Relaxed structures: GaAl3As2BiSb

In GaAl3As2BiSb, every Al atom was replaced by B or In. Each began in the structure of GaAl3As2BiSb, and the atoms and the lattice relaxed within its symmetry.

GaAl3As2BiSb (Cm), relaxed in PBEsol0 (our DFT code):
{"group": "Cm", "cell": {"a": 13.911, "b": 4.178, "c": 7.237, "beta": 99.97}, "sites": [["Al", "2a", 0.0064, 0.5, 0.5013], ["Al", "2a", 0.0117, 0, 0.0047], ["Al", "2a", 0.2387, 0, 0.742], ["As", "2a", 0.0601, 0, 0.6851], ["As", "2a", 0.0637, 0.5, 0.1895], ["Bi", "2a", 0.3144, 0.5, 0.9383], ["Ga", "2a", 0.2423, 0.5, 0.252], ["Sb", "2a", 0.3127, 0, 0.4372]]}

GaAl3As2BiSb (Cm), relaxed in WC (SIESTA):
{"group": "Cm", "cell": {"a": 14.101, "b": 4.234, "c": 7.337, "beta": 99.96}, "sites": [["Al", "2a", 0.0063, 0.5, 0.5014], ["Al", "2a", 0.012, 0, 0.0047], ["Al", "2a", 0.2384, 0, 0.7413], ["As", "2a", 0.0599, 0, 0.6848], ["As", "2a", 0.0634, 0.5, 0.1897], ["Bi", "2a", 0.3145, 0.5, 0.9379], ["Ga", "2a", 0.2424, 0.5, 0.2523], ["Sb", "2a", 0.313, 0, 0.4378]]}

GaB3As2BiSb (Cm), relaxed in PBEsol (our DFT code):
{"group": "Cm", "cell": {"a": 12.469, "b": 3.7, "c": 6.541, "beta": 99.45}, "sites": [["As", "2a", 0.4293, 0.5, 0.3128], ["As", "2a", 0.4556, 0, 0.8187], ["B", "2a", 0.2604, 0.5, 0.2626], ["B", "2a", 0.4894, 0, 0.486], ["B", "2a", 0.4927, 0.5, 0.0091], ["Bi", "2a", 0.1855, 0, 0.0836], ["Ga", "2a", 0.2632, 0, 0.7477], ["Sb", "2a", 0.1738, 0.5, 0.5296]]}

GaB3As2BiSb (Cm), relaxed in HSE06 (our DFT code):
{"group": "Cm", "cell": {"a": 12.47, "b": 3.728, "c": 6.537, "beta": 99.56}, "sites": [["As", "2a", 0.4292, 0.5, 0.3131], ["As", "2a", 0.4546, 0, 0.8177], ["B", "2a", 0.2595, 0.5, 0.2617], ["B", "2a", 0.4901, 0, 0.4871], ["B", "2a", 0.4939, 0.5, 0.0078], ["Bi", "2a", 0.1863, 0, 0.0846], ["Ga", "2a", 0.2618, 0, 0.747], ["Sb", "2a", 0.1746, 0.5, 0.531]]}

GaIn3As2BiSb (Cm), relaxed in PBEsol (our DFT code):
{"group": "Cm", "cell": {"a": 14.656, "b": 4.406, "c": 7.682, "beta": 99.95}, "sites": [["As", "2a", 0.4285, 0, 0.8069], ["As", "2a", 0.4417, 0.5, 0.3158], ["Bi", "2a", 0.1868, 0, 0.0474], ["Ga", "2a", 0.2582, 0, 0.7468], ["In", "2a", 0.2595, 0.5, 0.26], ["In", "2a", 0.4866, 0.5, 0.9925], ["In", "2a", 0.4962, 0, 0.5027], ["Sb", "2a", 0.1926, 0.5, 0.5778]]}

GaIn3As2BiSb (Cm), relaxed in HSE06 (our DFT code):
{"group": "Cm", "cell": {"a": 14.71, "b": 4.426, "c": 7.704, "beta": 99.97}, "sites": [["As", "2a", 0.4285, 0, 0.8072], ["As", "2a", 0.4412, 0.5, 0.3156], ["Bi", "2a", 0.1872, 0, 0.0484], ["Ga", "2a", 0.2578, 0, 0.7472], ["In", "2a", 0.2591, 0.5, 0.2591], ["In", "2a", 0.4872, 0.5, 0.9927], ["In", "2a", 0.4963, 0, 0.5025], ["Sb", "2a", 0.1927, 0.5, 0.5773]]}

GaIn3As2BiSb (Cm), relaxed in PBEsol0 (our DFT code):
{"group": "Cm", "cell": {"a": 14.534, "b": 4.367, "c": 7.62, "beta": 99.93}, "sites": [["As", "2a", 0.4286, 0, 0.8071], ["As", "2a", 0.4414, 0.5, 0.3154], ["Bi", "2a", 0.187, 0, 0.0479], ["Ga", "2a", 0.2578, 0, 0.7473], ["In", "2a", 0.2591, 0.5, 0.2597], ["In", "2a", 0.4872, 0.5, 0.9927], ["In", "2a", 0.4963, 0, 0.5027], ["Sb", "2a", 0.1926, 0.5, 0.5773]]}

GaIn3As2BiSb (Cm), relaxed in WC (SIESTA):
{"group": "Cm", "cell": {"a": 14.756, "b": 4.437, "c": 7.734, "beta": 99.96}, "sites": [["As", "2a", 0.4286, 0, 0.8069], ["As", "2a", 0.4415, 0.5, 0.3157], ["Bi", "2a", 0.1869, 0, 0.048], ["Ga", "2a", 0.2578, 0, 0.7469], ["In", "2a", 0.2591, 0.5, 0.2599], ["In", "2a", 0.4871, 0.5, 0.9926], ["In", "2a", 0.4965, 0, 0.5027], ["Sb", "2a", 0.1924, 0.5, 0.5775]]}
